Crystal record: SrMg2ZnGa (I4mm)

This crystal was derived from SrMg2AuGa (I4mm) by replacing Au by Zn.

Method
Our DFT code relaxed the cell in r2SCAN, with our DFT code's soft PAW datasets, plane waves to 500 eV, Gaussian smearing of 0.1 eV. A copy was also relaxed with PBEsol (our DFT code).

Computing times, on virtual CPUs of a shared AMD EPYC server
Method | k-points | One run
r2SCAN (our DFT code) | 9×9×9 | 60 s on 1 CPU
PBEsol (our DFT code) | 9×9×9 | 38 s on 1 CPU
MS2 (GPAW) | 9×9×9 | not given
HSE06 (our DFT code) | 7×7×7 | 56 s on 4 CPUs
One run is the wall time to compute the 5-atom cell from scratch, at fixed geometry with those k-points, plus any analysis of its bands, orbitals and charges, which differs between methods.

The plasma energy is the unscreened one, from the bands' slopes on the Fermi surface, which was sampled on a fine grid of its own, and not on the k-mesh. It is not the plasmon's energy, which is shifted by transitions between bands. Among metals that have been measured, Drude fits to optical data mostly come within 10% of such values for simple and noble metals. They are up to about 40% lower for transition metals and their compounds, and lower still for strongly correlated ones. The mean over directions is a root mean square. The product ρλ of resistivity and mean free path follows from the Fermi surface alone, which was sampled on a fine grid of its own, and not on the k-mesh. It assumes one mean free path λ for all electrons, and gives neither ρ nor λ by itself. The smaller it is, the less resistivity a thin film's or wire's surfaces add. As a guide to real films it is rough: among metals that have been measured, fits to resistivity against thickness match it for some, and are larger for most, at times tenfold. The mean over directions is a harmonic one.

Structure
The crystal is tetragonal, I4mm (No. 107), with a = 4.544 Å, c = 11.667 Å. Its sites are Mg 4b (0, 1/2, 0.2483); Ga 2a (0, 0, 0.6078); Sr 2a (0, 0, 0.0018); Zn 2a (0, 0, 0.3936).

Properties
Property | r2SCAN | PBEsol
Formation energy (eV/atom) | −0.278 | −0.246
Volume per atom (Å³) | 24.09 | 23.53
Drude plasma energy (mean over directions), in eV | 5.39 | 5.66
Resistivity times mean free path, ρλ (mean over directions), in 10⁻¹⁶ Ω m² | 12.1 | 10.5

It has no band gap in r2SCAN. It has none in HSE06 either. SOGGA11 in the program VASP disagrees on the volume per atom, giving 26.54 Å³.

Stability
At 0 K, PBEsol finds almost no stiffness against one strain.